Relaxed structures: MgGe2I6

One point defect at a time was put into MgGe2I6: Mg vacancy; Mg interstitial. The perfect cell has 36 atoms. Its lattice was held, and the atoms relaxed.

MgGe2I6 (P-1), relaxed in r2SCAN+rVV10:
{"group": "P-1", "cell": {"a": 4.198, "b": 8.467, "c": 9.436, "alpha": 103.29, "beta": 102.85, "gamma": 90.0}, "sites": [["Ge", "2i", 0.3329, 0.6657, 0.6662], ["I", "2i", 0.1636, 0.0799, 0.3271], ["I", "2i", 0.1652, 0.5856, 0.3306], ["I", "2i", 0.4997, 0.242, 0.9993], ["Mg", "1a", 0, 0, 0]]}

MgGe2I6 (P-1), relaxed in rVV10:
{"group": "P-1", "cell": {"a": 4.257, "b": 8.485, "c": 9.462, "alpha": 102.21, "beta": 103.0, "gamma": 90.0}, "sites": [["Ge", "2i", 0.3329, 0.6662, 0.6663], ["I", "2i", 0.1634, 0.5894, 0.3267], ["I", "2i", 0.1645, 0.0751, 0.3289], ["I", "2i", 0.498, 0.2432, 0.9957], ["Mg", "1a", 0, 0, 0]]}

A neutral Mg vacancy in MgGe2I6 (P-1), 36-atom cell, relaxed in r2SCAN+rVV10:
{"group": "P-1", "cell": {"a": 11.135, "b": 11.148, "c": 11.924, "alpha": 74.95, "beta": 74.41, "gamma": 64.7}, "sites": [["Ge", "2i", 0.0822, 0.5872, 0.5823], ["Ge", "2i", 0.1635, 0.1541, 0.1595], ["Ge", "2i", 0.3325, 0.3326, 0.3275], ["Ge", "2i", 0.4055, 0.9132, 0.9251], ["I", "2i", 0.0004, 0.9931, 0.7497], ["I", "2i", 0.0817, 0.5913, 0.8379], ["I", "2i", 0.0868, 0.5862, 0.3315], ["I", "2i", 0.1677, 0.1649, 0.4182], ["I", "2i", 0.1699, 0.1624, 0.9178], ["I", "2i", 0.2528, 0.7453, 0.5054], ["I", "2i", 0.259, 0.7506, 0.9943], ["I", "2i", 0.3329, 0.3382, 0.0819], ["I", "2i", 0.3375, 0.3356, 0.5821], ["I", "2i", 0.41, 0.9182, 0.6709], ["I", "2i", 0.4111, 0.9084, 0.1699], ["I", "2i", 0.4943, 0.5061, 0.7446], ["Mg", "1h", 0.5, 0.5, 0.5], ["Mg", "2i", 0.2455, 0.7553, 0.7547]]}

A neutral Mg vacancy in MgGe2I6 (P-1), 36-atom cell, relaxed in rVV10:
{"group": "P-1", "cell": {"a": 11.215, "b": 11.295, "c": 12.02, "alpha": 74.23, "beta": 73.9, "gamma": 64.55}, "sites": [["Ge", "2i", 0.0848, 0.597, 0.0763], ["Ge", "2i", 0.1557, 0.162, 0.1592], ["Ge", "2i", 0.3322, 0.3328, 0.3276], ["Ge", "2i", 0.4144, 0.9171, 0.4165], ["I", "2i", 0.0033, 0.9965, 0.2534], ["I", "2i", 0.0795, 0.5902, 0.3344], ["I", "2i", 0.0932, 0.5884, 0.8276], ["I", "2i", 0.1607, 0.1677, 0.4209], ["I", "2i", 0.1678, 0.1647, 0.9139], ["I", "2i", 0.2522, 0.7455, 0.497], ["I", "2i", 0.2526, 0.7456, 0.0036], ["I", "2i", 0.3319, 0.3388, 0.5855], ["I", "2i", 0.3408, 0.3328, 0.0786], ["I", "2i", 0.4091, 0.9153, 0.6726], ["I", "2i", 0.4157, 0.9134, 0.1613], ["I", "2i", 0.4972, 0.5059, 0.2534], ["Mg", "1h", 0.5, 0.5, 0.5], ["Mg", "2i", 0.2445, 0.7547, 0.2453]]}

A neutral Mg interstitial in MgGe2I6 (P-1), 36-atom cell, relaxed in r2SCAN+rVV10:
37
Lattice="-9.1918 6.2975 -0.3724 -6.8641 -2.0992 -8.5127 -2.3276 -8.3967 8.1404" pbc="T T T"
I -7.385 -0.1 -6.493
Ge -13.766 2.056 -6.037
I -10.849 -1.834 -5.468
I -10.833 2.114 -5.137
I -14.385 -0.012 -4.04
I -5.182 -2.158 -3.64
Ge -11.048 -4.523 -3.483
Ge -11.464 -0.18 -3.197
Ge -11.469 4.023 -3.214
I -8.64 -0.044 -2.362
I -8.766 -8.202 -2.306
I -8.639 4.219 -2.331
I -8.494 -4.246 -2.247
I -11.991 -2.171 -1.181
I -12 2.061 -1.198
I -2.893 -0.133 -0.587
I -12.103 -6.381 -0.415
Mg -9.272 -2.058 -0.356
Mg -9.205 2.057 -0.37
Mg -9.196 -6.215 -0.15
I -15.593 -4.187 -0.082
Mg -0.046 -0.016 -0.019
I -6.417 -2.098 0.344
I -6.413 2.08 0.347
I -6.354 -6.357 0.383
I -9.773 0.017 1.603
I -9.698 4.196 1.621
I -9.694 -4.093 1.709
Ge -6.917 -8.476 2.313
Ge -6.811 -4.076 2.421
Ge -6.809 0.014 2.478
I -3.819 -3.933 2.691
I -13.16 -2.137 2.82
I -7.828 -6.346 4.396
I -7.34 -2.157 4.502
Mg -5.377 -7.201 5.184
Ge -4.374 -4.874 5.625

A neutral Mg interstitial in MgGe2I6 (P-1), 36-atom cell, relaxed in rVV10:
37
Lattice="-9.2081 6.3849 -0.4619 -6.954 -2.1283 -8.6421 -2.2541 -8.5132 8.1802" pbc="T T T"
I -7.486 -0.102 -6.604
Ge -13.837 2.081 -6.225
I -10.884 -1.875 -5.638
I -10.861 2.114 -5.283
I -14.493 -0.012 -4.17
I -5.263 -2.174 -3.694
Ge -11.115 -4.498 -3.592
Ge -11.53 -0.176 -3.325
Ge -11.514 4.092 -3.34
I -8.648 -0.047 -2.461
I -8.715 -8.335 -2.416
I -8.634 4.277 -2.442
I -8.494 -4.288 -2.347
I -12.049 -2.247 -1.263
I -12.058 2.075 -1.294
I -2.914 -0.131 -0.62
I -12.157 -6.489 -0.522
Mg -9.225 2.082 -0.458
Mg -9.297 -2.092 -0.434
I -15.572 -4.261 -0.262
Mg -9.221 -6.307 -0.244
I -6.407 -2.116 0.249
I -6.332 -6.425 0.297
I -6.402 2.105 0.254
I -9.819 0.012 1.542
I -9.733 4.263 1.54
I -9.748 -4.166 1.641
Ge -6.895 -8.605 2.272
Ge -6.808 -4.158 2.364
Ge -6.822 -0.006 2.436
I -3.805 -3.995 2.654
I -13.117 -2.175 2.709
I -7.792 -6.43 4.381
I -7.352 -2.181 4.515
Mg -5.293 -7.262 5.185
Ge -4.288 -4.909 5.58
Mg -2.278 -8.518 8.146
